Relaxed structures: EuAuAs

Films of EuAuAs with (11-20) faces were cut to different thicknesses. Each has the bulk's composition, and bare surfaces. The in-plane lattice was held at the bulk's, and all atoms relaxed.

The (11-20) surface of EuAuAs (P63/mmc), 4.4 Å film, spin-polarized, relaxed in PBEsol:
12
Lattice="7.9966 0 0 0 7.6513 0 0 0 15.2087" pbc="T T F"
Au 5.997 1.183 6.537
As 1.999 1.378 6.451
As 5.997 6.274 6.451
Au 1.999 6.468 6.537
Eu 0 3.826 6.78
Eu 3.998 3.826 6.78
Eu 0 0 8.429
Eu 3.998 0 8.429
Au 1.999 2.642 8.672
Au 5.997 5.009 8.672
As 5.997 2.448 8.758
As 1.999 5.203 8.758

The (11-20) surface of EuAuAs (P63/mmc), 4.4 Å film, spin-polarized, relaxed in r2SCAN:
12
Lattice="8.245 0 0 0 7.7224 0 0 0 15.2087" pbc="T T F"
As 2.061 1.384 6.435
As 6.184 6.338 6.435
Au 6.184 1.169 6.588
Au 2.061 6.553 6.588
Eu 0 3.861 6.744
Eu 4.122 3.861 6.744
Eu 0 0 8.465
Eu 4.122 0 8.465
Au 2.061 2.692 8.621
Au 6.184 5.03 8.621
As 6.184 2.477 8.773
As 2.061 5.246 8.773

The (11-20) surface of EuAuAs (P63/mmc), 6.6 Å film, spin-polarized, relaxed in PBEsol:
18
Lattice="7.9966 0 0 0 7.6513 0 0 0 17.4175" pbc="T T F"
As 1.999 1.491 6.316
As 5.997 6.161 6.316
Au 5.997 1.007 6.702
Eu 0 3.826 6.661
Eu 3.998 3.826 6.661
Au 1.999 6.645 6.702
Eu 0 0 8.709
Eu 3.998 0 8.709
Au 1.999 2.343 8.709
As 5.997 2.678 8.709
As 1.999 4.974 8.709
Au 5.997 5.309 8.709
Au 5.997 1.007 10.716
Au 1.999 6.645 10.716
Eu 0 3.826 10.757
Eu 3.998 3.826 10.757
As 1.999 1.491 11.101
As 5.997 6.161 11.101

The (11-20) surface of EuAuAs (P63/mmc), 6.6 Å film, spin-polarized, relaxed in r2SCAN:
18
Lattice="8.245 0 0 0 7.7224 0 0 0 17.4175" pbc="T T F"
As 2.061 1.523 6.292
As 6.184 6.199 6.292
Eu 0 3.861 6.643
Eu 4.122 3.861 6.643
Au 6.184 0.969 6.725
Au 2.061 6.753 6.725
Eu 0 0 8.709
Eu 4.122 0 8.709
Au 2.061 2.349 8.709
As 6.184 2.699 8.709
As 2.061 5.023 8.709
Au 6.184 5.373 8.709
Au 6.184 0.969 10.692
Au 2.061 6.753 10.692
Eu 0 3.861 10.775
Eu 4.122 3.861 10.775
As 2.061 1.523 11.125
As 6.184 6.199 11.125

The (11-20) surface of EuAuAs (P63/mmc), 8.8 Å film, spin-polarized, relaxed in PBEsol:
24
Lattice="7.9966 0 0 0 7.6513 0 0 0 19.6262" pbc="T T F"
As 1.999 1.499 6.409
As 5.997 6.152 6.409
Au 5.997 0.995 6.638
Au 1.999 6.656 6.638
Eu 0 3.826 6.672
Eu 3.998 3.826 6.672
As 5.997 2.623 8.626
As 1.999 5.029 8.626
Eu 0 0 8.685
Eu 3.998 0 8.685
Au 1.999 2.437 8.789
Au 5.997 5.215 8.789
Au 5.997 1.389 10.837
Au 1.999 6.262 10.837
Eu 0 3.826 10.941
Eu 3.998 3.826 10.941
As 1.999 1.203 11
As 5.997 6.448 11
Eu 0 0 12.954
Eu 3.998 0 12.954
Au 1.999 2.83 12.988
Au 5.997 4.821 12.988
As 5.997 2.326 13.217
As 1.999 5.325 13.217

The (11-20) surface of EuAuAs (P63/mmc), 8.8 Å film, spin-polarized, relaxed in r2SCAN:
24
Lattice="8.245 0 0 0 7.7224 0 0 0 19.6262" pbc="T T F"
As 2.061 1.545 6.347
As 6.184 6.178 6.347
Eu 0 3.861 6.645
Eu 4.122 3.861 6.645
Au 6.184 0.924 6.694
Au 2.061 6.799 6.694
As 6.184 2.637 8.606
As 2.061 5.085 8.606
Eu 0 0 8.737
Eu 4.122 0 8.737
Au 2.061 2.424 8.756
Au 6.184 5.298 8.756
Au 6.184 1.437 10.87
Eu 0 3.861 10.889
Eu 4.122 3.861 10.889
Au 2.061 6.285 10.87
As 2.061 1.224 11.021
As 6.184 6.498 11.021
Au 2.061 2.938 12.932
Au 6.184 4.785 12.932
Eu 0 0 12.981
Eu 4.122 0 12.981
As 6.184 2.317 13.279
As 2.061 5.406 13.279
